Relaxed structures: VAu4

In VAu4, every V atom was replaced by Ti, Mn, Nb or Ta. Each began in the structure of VAu4, and the atoms and the lattice relaxed within its symmetry.

VAu4 (C2/m), spin-polarized, relaxed in BEEF-vdW (VASP):
{"group": "C2/m", "cell": {"a": 9.355, "b": 4.094, "c": 6.611, "beta": 134.96}, "sites": [["Au", "4i", 0.1031, 0.5, 0.3966], ["Au", "4i", 0.2034, 0, 0.807], ["V", "2a", 0, 0, 0]]}

VAu4 (C2/m), spin-polarized, relaxed in HISS (our DFT code):
{"group": "C2/m", "cell": {"a": 9.233, "b": 4.015, "c": 6.508, "beta": 133.98}, "sites": [["Au", "4i", 0.1031, 0.5, 0.8035], ["Au", "4i", 0.206, 0, 0.6044], ["V", "2a", 0, 0, 0]]}

TiAu4 (I4/m), relaxed in PBEsol (our DFT code):
{"group": "I4/m", "cell": {"a": 6.454, "c": 3.967}, "sites": [["Au", "8h", 0.1054, 0.2941, 0.5], ["Ti", "2a", 0, 0, 0]]}

TiAu4 (started in I4/m), relaxed in BEEF-vdW (VASP):
{"group": "C2/m", "cell": {"a": 9.401, "b": 4.029, "c": 6.648, "beta": 134.97}, "sites": [["Au", "4i", 0.1045, 0.5, 0.397], ["Au", "4i", 0.2074, 0, 0.812], ["Ti", "2a", 0, 0, 0]]}

MnAu4 (C2/m), spin-polarized, not the ground state, relaxed in PBEsol (our DFT code):
{"group": "C2/m", "cell": {"a": 9.124, "b": 3.942, "c": 6.46, "beta": 134.9}, "sites": [["Au", "4i", 0.1014, 0.5, 0.3961], ["Au", "4i", 0.2046, 0, 0.8065], ["Mn", "2a", 0, 0, 0]]}

NbAu4 (C2/m), relaxed in BEEF-vdW (VASP):
{"group": "C2/m", "cell": {"a": 9.243, "b": 4.254, "c": 6.534, "beta": 134.87}, "sites": [["Au", "4i", 0.1049, 0.5, 0.8095], ["Au", "4i", 0.2049, 0, 0.6], ["Nb", "2a", 0, 0, 0]]}

NbAu4 (C2/m), relaxed in r2SCAN (our DFT code):
{"group": "C2/m", "cell": {"a": 9.036, "b": 4.239, "c": 6.374, "beta": 134.55}, "sites": [["Au", "4i", 0.1044, 0.5, 0.8081], ["Au", "4i", 0.205, 0, 0.6005], ["Nb", "2a", 0, 0, 0]]}

NbAu4 (C2/m), relaxed in HISS (our DFT code):
{"group": "C2/m", "cell": {"a": 8.991, "b": 4.257, "c": 6.351, "beta": 134.94}, "sites": [["Au", "4i", 0.1041, 0.5, 0.8075], ["Au", "4i", 0.2045, 0, 0.6005], ["Nb", "2a", 0, 0, 0]]}

NbAu4 (C2/m), relaxed in HSE06 (our DFT code):
{"group": "C2/m", "cell": {"a": 8.996, "b": 4.257, "c": 6.342, "beta": 134.57}, "sites": [["Au", "4i", 0.1043, 0.5, 0.8077], ["Au", "4i", 0.2051, 0, 0.6007], ["Nb", "2a", 0, 0, 0]]}

TaAu4 (C2/m), relaxed in BEEF-vdW (VASP):
{"group": "C2/m", "cell": {"a": 9.187, "b": 4.281, "c": 6.492, "beta": 134.87}, "sites": [["Au", "4i", 0.1061, 0.5, 0.8113], ["Au", "4i", 0.2056, 0, 0.5995], ["Ta", "2a", 0, 0, 0]]}

TaAu4 (C2/m), relaxed in HISS (our DFT code):
{"group": "C2/m", "cell": {"a": 8.974, "b": 4.253, "c": 6.344, "beta": 134.94}, "sites": [["Au", "4i", 0.1054, 0.5, 0.4014], ["Au", "4i", 0.2052, 0, 0.8104], ["Ta", "2a", 0, 0, 0]]}

TaAu4 (C2/m), held on the lattice of VAu4, relaxed in PBEsol (our DFT code):
{"group": "C2/m", "cell": {"a": 9.069, "b": 3.975, "c": 6.407, "beta": 134.88}, "sites": [["Au", "4i", 0.1056, 0.5, 0.8095], ["Au", "4i", 0.2041, 0, 0.5985], ["Ta", "2a", 0, 0, 0]]}

TaAu4 (C2/m), held on the lattice of VAu4, relaxed in BEEF-vdW (VASP):
{"group": "C2/m", "cell": {"a": 9.356, "b": 4.094, "c": 6.611, "beta": 134.96}, "sites": [["Au", "4i", 0.1057, 0.5, 0.3999], ["Au", "4i", 0.2059, 0, 0.8116], ["Ta", "2a", 0, 0, 0]]}

TaAu4 (C2/m), held on the lattice of VAu4, relaxed in r2SCAN (our DFT code):
{"group": "C2/m", "cell": {"a": 9.201, "b": 3.992, "c": 6.519, "beta": 134.72}, "sites": [["Au", "4i", 0.1061, 0.5, 0.8114], ["Au", "4i", 0.205, 0, 0.5988], ["Ta", "2a", 0, 0, 0]]}

TaAu4 (C2/m), held on the lattice of VAu4, relaxed in HISS (our DFT code):
{"group": "C2/m", "cell": {"a": 9.235, "b": 4.014, "c": 6.51, "beta": 134.01}, "sites": [["Au", "4i", 0.1055, 0.5, 0.8114], ["Au", "4i", 0.2071, 0, 0.6011], ["Ta", "2a", 0, 0, 0]]}

TaAu4 (C2/m), held on the lattice of VAu4, relaxed in HSE06 (our DFT code):
{"group": "C2/m", "cell": {"a": 9.227, "b": 3.985, "c": 6.518, "beta": 134.06}, "sites": [["Au", "4i", 0.1057, 0.5, 0.8115], ["Au", "4i", 0.2062, 0, 0.6001], ["Ta", "2a", 0, 0, 0]]}
